Relaxed structures: CuCoP2O7

In CuCoP2O7 at 8 GPa, every P atom was replaced by N, As or Sb. Each began in the structure of CuCoP2O7, and the atoms and the lattice relaxed at 8 GPa within its symmetry.

CuCoP2O7 (C2), at 8 GPa, spin-polarized, relaxed in r2SCAN (VASP):
{"group": "C2", "cell": {"a": 6.442, "b": 8.096, "c": 4.424, "beta": 104.59}, "sites": [["Co", "2a", 0, 0.3737, 0], ["Cu", "2a", 0, 0.9936, 0], ["O", "2b", 0, 0.7403, 0.5], ["O", "4c", 0.1198, 0.1838, 0.2819], ["O", "4c", 0.1983, 0.5372, 0.2345], ["O", "4c", 0.239, 0.8459, 0.2113], ["P", "4c", 0.2129, 0.6962, 0.4083]]}

CuCoSb2O7 (C2), at 8 GPa, spin-polarized, relaxed in r2SCAN (VASP):
{"group": "C2", "cell": {"a": 6.9, "b": 7.055, "c": 5.152, "beta": 97.45}, "sites": [["Co", "2a", 0, 0.386, 0], ["Cu", "2a", 0, 0.9454, 0], ["O", "2b", 0, 0.7985, 0.5], ["O", "4c", 0.025, 0.1654, 0.266], ["O", "4c", 0.1685, 0.4811, 0.3476], ["O", "4c", 0.2475, 0.8724, 0.1245], ["Sb", "4c", 0.2328, 0.2332, 0.5503]]}

CuCoSb2O7 (C2), at 8 GPa, spin-polarized, relaxed in PBEsol (VASP) (doubtful):
{"group": "C2", "cell": {"a": 6.807, "b": 7.074, "c": 5.116, "beta": 96.1}, "sites": [["Co", "2a", 0, 0.3687, 0], ["Cu", "2a", 0, 0.9432, 0], ["O", "2b", 0, 0.8212, 0.5], ["O", "4c", 0.034, 0.1637, 0.2592], ["O", "4c", 0.1555, 0.4851, 0.3447], ["O", "4c", 0.2453, 0.3665, 0.8915], ["Sb", "4c", 0.2349, 0.2352, 0.5512]]}
